Sn6SbAs3 (R-3m)

Sn6SbAs3 was modelled from Cd6PAs3 (R-3m; itself made from Cd3As2 by substitution) by replacing Cd by Sn, then replacing P by Sb.

How was it computed?
Structure relaxed by PBEsol in the program VASP. Relaxed separately: the machine-learned potential PET-OMat-S and r2SCAN+D3(BJ) (our DFT code).

Computing times, on virtual CPUs of a shared Intel Xeon (Granite Rapids) server
Method | k-points | One run
PBEsol (VASP) | 5×5×5 | not given
r2SCAN+D3(BJ) (our DFT code) | 5×5×5 | 2.6 min on 2 CPUs
PET-OMat-S | n/a | 1.7 s on 1 CPU
One run is the wall time to compute the 10-atom cell from scratch, at fixed geometry with those k-points, plus any analysis of its bands, orbitals and charges, which differs between methods.

The density of states is a broadened average over interpolated bands, and can be 20% or more from the value at the Fermi level itself. The orbitals' densities at the program's own Fermi level add up to more than the PBEsol density of states. Two such values in three are over 10% too low, and some by half. In a related crystal, the density of states at E_F still moved on a denser k-mesh. The k-mesh alone can make changes of about 3% in the density of states, so its trend here is hardly resolved. A review of the runs doubts the density of states from PBEsol (VASP) and r2SCAN+D3(BJ) (our DFT code), as the k-mesh, or the interpolation on it, may be too coarse.

Where are the atoms?
The crystal is trigonal (R-3m). Its primitive cell in extended XYZ format, in Å:
10
Lattice="4.8642 2.8083 3.8006 -4.8642 2.8083 3.8006 0 -5.6167 3.8006" pbc="T T T"
Sb 0 0 5.701
As -2.432 1.404 1.9
As 2.432 1.404 1.9
As 0 -2.808 1.9
Sn 0 -2.929 4.805
Sn -2.537 1.465 4.805
Sn 0 2.929 6.596
Sn 2.537 -1.465 6.596
Sn -2.537 -1.465 6.596
Sn 2.537 1.465 4.805

What is known of its stability?
At 0 K, PET-OMat-S finds no imaginary vibration in a supercell of 80 atoms. In PBEsol it is unstable against its elements.

What does the calculation predict?
Method | Formation energy (eV/atom) | Volume per atom (Å³) | Bulk modulus (GPa) | Density of states at E_F (states/eV per atom)
PBEsol | 0.171 | 31.15 | n/a | 0.28
PET-OMat-S | 0.157 | 32.69 | 34 | n/a
r2SCAN+D3(BJ) | 0.269 | 31.32 | n/a | 0.26

It has no band gap in PBEsol, and the states at the Fermi level are mainly Sn p and As p.